BiInS3 (R3m)

BiInS3 was derived from BiInSe3 (R3m) by replacing Se by S.

How was it computed?
The geometry is from HSE06+D3 (VASP, 450 eV cutoff) under symmetry constraints. Single-point runs followed with the hybrid HISS+SOC (our DFT code). Values from r2SCAN+D3(BJ) (our DFT code) follow a separate relaxation.

Computing times, on virtual CPUs of a shared AMD EPYC server
Method | k-points | One run
HSE06+D3 (VASP) | 4×4×4 | not given
r2SCAN+D3(BJ) (our DFT code) | 7×7×7 | 40 s on 1 CPU
r2SCAN+D4 (VASP) | 7×7×7 | not given
SCAN+rVV10 (VASP) | 7×7×7 | not given
HISS+SOC (our DFT code) | 4×4×4 | 5 min on 2 CPUs
RPA@r2SCAN (VASP) | n/a | not given
One run is the wall time to compute the 5-atom cell from scratch, at fixed geometry with those k-points, plus any analysis of its bands, orbitals and charges, which differs between methods. Semilocal runs correct the energies, forces and stresses of HSE06+D3 (VASP) and HISS+SOC (our DFT code) for a coarse k-mesh, and a single run's time leaves them out. The RPA's time for a cell covers about twenty starts of its program, on the primitive cell and several k-meshes, which count as one run.

The formation energy's elemental references include the S8 molecule. HSE06+D3 (VASP): In tests on layered crystals, this functional mostly had a layer's own lattice within 1%, but put the layers 2 to 3% too far apart. HISS is a doubly range-separated hybrid on PBE, with exact exchange only at middle range. The HSE06+D3 k-mesh is coarse, which can put its gap about 0.05 eV off.

Where are the atoms?
Trigonal, R3m (No. 160, hexagonal axes), with a = 3.896 Å, c = 27.791 Å
S 3a (0, 0, 0.6128), 3a (0, 0, 0.4009), 3a (0, 0, 0.1706)
In 3a (0, 0, 0.7955)
Bi 3a (0, 0, 0.9987)

In has 6 S at 2.53 to 2.82 Å; Bi has 6 S at 2.68 to 2.95 Å.

What does the calculation predict?
Band gap (eV): HSE06+D3 gives 1.86, r2SCAN+D3(BJ) gives 1.49, HISS+SOC gives 1.47
Formation energy (eV/atom): r2SCAN+D3(BJ) gives −0.652
Volume per atom (Å³): HSE06+D3 gives 24.35, r2SCAN+D3(BJ) gives 24.16
Harmonic-mean electron mass (m_e): HSE06+D3 gives 0.246, r2SCAN+D3(BJ) gives 0.256, HISS+SOC gives 0.341
Harmonic-mean hole mass (m_e): HSE06+D3 gives 0.84, r2SCAN+D3(BJ) gives 0.80, HISS+SOC gives 0.70

Local-orbital LDA in the program SIESTA disagrees on the band gap, giving 0.87 eV. rVV10 in our DFT code disagrees on the band gap, giving 0.96 eV. The cohesive energies that follow leave out zero-point motion and spin-orbit coupling. Auxiliary-field quantum Monte Carlo (AFQMC, in our DFT code with VASP) gives a cohesive energy of 3.41 ± 0.11 eV/atom at the HSE06+D3 geometry, while PBEsol gives 3.61, r2SCAN gives 3.26, Hartree-Fock gives 1.40 and the RPA on Hartree-Fock's orbitals gives 2.90.

What is known of its stability?
At 0 K, rVV10 in our DFT code finds no imaginary vibration at the zone centre. The RPA's numerical error is about 5 meV per atom in a crystal with a clear gap and 15 in one without, or at times three times that, so it doesn't resolve smaller differences. In RPA@r2SCAN (VASP), at the HSE06+D3 geometry, this crystal's formation energy from the elements is −0.626 eV/atom.